Relaxed structures: GeS

Sheets with different numbers of (0001) layers were taken from layered GeS, stacked as in the bulk. Each sheet stands free in vacuum, and its atoms and in-plane lattice relaxed.

GeS (P3m1), relaxed in rVV10 (Quantum ESPRESSO):
{"group": "P3m1", "cell": {"a": 3.578, "c": 4.314}, "sites": [["Ge", "1a", 0, 0, 0.9808], ["S", "1b", "1/3", "2/3", 0.294]]}

GeS (P3m1), relaxed in LDA (our DFT code):
{"group": "P3m1", "cell": {"a": 3.44, "c": 4.131}, "sites": [["Ge", "1a", 0, 0, 0.9724], ["S", "1b", "1/3", "2/3", 0.3024]]}

A sheet of GeS (P3m1), 1 layer, relaxed in rVV10 (Quantum ESPRESSO):
2
Lattice="3.507 0 0 -1.7535 3.0371 0 0 0 14.3563" pbc="T T F"
Ge 0 0 6.501
S 0 2.025 7.855

A sheet of GeS (P3m1), 1 layer, relaxed in LDA (our DFT code):
2
Lattice="3.3768 0 0 -1.6884 2.9244 0 0 0 14.3563" pbc="T T F"
Ge 0 0 6.5
S 0 1.95 7.857

A sheet of GeS (P3m1), 1 layer, relaxed in r2SCAN+rVV10 (our DFT code):
2
Lattice="3.4399 0 0 -1.7199 2.979 0 0 0 14.3563" pbc="T T F"
Ge 0 0 6.506
S 0 1.986 7.85

A sheet of GeS (P3m1), 2 layers, relaxed in rVV10 (Quantum ESPRESSO):
4
Lattice="3.5187 0 0 -1.7594 3.0473 0 0 0 18.652" pbc="T T F"
Ge 0 0 6.377
S 0 2.032 7.732
Ge 0 0 10.923
S 0 2.032 12.272

A sheet of GeS (P3m1), 2 layers, relaxed in LDA (our DFT code):
4
Lattice="3.391 0 0 -1.6955 2.9367 0 0 0 18.652" pbc="T T F"
Ge 0 0 6.461
S 0 1.958 7.819
Ge 0 0 10.836
S 0 1.958 12.188

A sheet of GeS (P3m1), 2 layers, relaxed in r2SCAN+rVV10 (our DFT code):
4
Lattice="3.4451 0 0 -1.7226 2.9835 0 0 0 18.652" pbc="T T F"
Ge 0 0 6.307
S 0 1.989 7.652
Ge 0 0 11.001
S 0 1.989 12.344

A sheet of GeS (P3m1), 3 layers, relaxed in rVV10 (Quantum ESPRESSO):
6
Lattice="3.5239 0 0 -1.7619 3.0518 0 0 0 22.9477" pbc="T T F"
Ge 0 0 6.281
S 0 2.035 7.635
Ge 0 0 10.793
S 0 2.035 12.144
Ge 0 0 15.321
S 0 2.035 16.668

A sheet of GeS (P3m1), 3 layers, relaxed in LDA (our DFT code):
6
Lattice="3.3968 0 0 -1.6984 2.9417 0 0 0 22.9477" pbc="T T F"
Ge 0 0 6.43
S 0 1.961 7.787
Ge 0 0 10.797
S 0 1.961 12.154
Ge 0 0 15.163
S 0 1.961 16.513

A sheet of GeS (P3m1), 3 layers, relaxed in r2SCAN+rVV10 (our DFT code):
6
Lattice="3.4473 0 0 -1.7237 2.9855 0 0 0 22.9477" pbc="T T F"
Ge 0 0 6.125
S 0 1.99 7.469
Ge 0 0 10.803
S 0 1.99 12.146
Ge 0 0 15.479
S 0 1.99 16.821

A sheet of GeS (P3m1), 5 layers, relaxed in rVV10 (Quantum ESPRESSO):
10
Lattice="3.5429 0 0 -1.7714 3.0682 0 0 0 31.5392" pbc="T T F"
Ge 0 0 6.234
S 0 2.045 7.586
Ge 0 0 10.682
S 0 2.045 12.036
Ge 0 0 15.105
S 0 2.045 16.458
Ge 0 0 19.517
S 0 2.045 20.867
Ge 0 0 23.936
S 0 2.045 25.276

A sheet of GeS (P3m1), 5 layers, relaxed in LDA (our DFT code):
10
Lattice="3.4146 0 0 -1.7073 2.9571 0 0 0 31.5392" pbc="T T F"
Ge 0 0 6.561
S 0 1.971 7.915
Ge 0 0 10.848
S 0 1.971 12.207
Ge 0 0 15.11
S 0 1.971 16.47
Ge 0 0 19.349
S 0 1.971 20.705
Ge 0 0 23.593
S 0 1.971 24.937

A sheet of GeS (P3m1), 5 layers, relaxed in r2SCAN+rVV10 (our DFT code):
10
Lattice="3.4506 0 0 -1.7253 2.9883 0 0 0 31.5392" pbc="T T F"
Ge 0 0 5.785
S 0 1.992 7.128
Ge 0 0 10.448
S 0 1.992 11.792
Ge 0 0 15.099
S 0 1.992 16.443
Ge 0 0 19.749
S 0 1.992 21.092
Ge 0 0 24.409
S 0 1.992 25.75
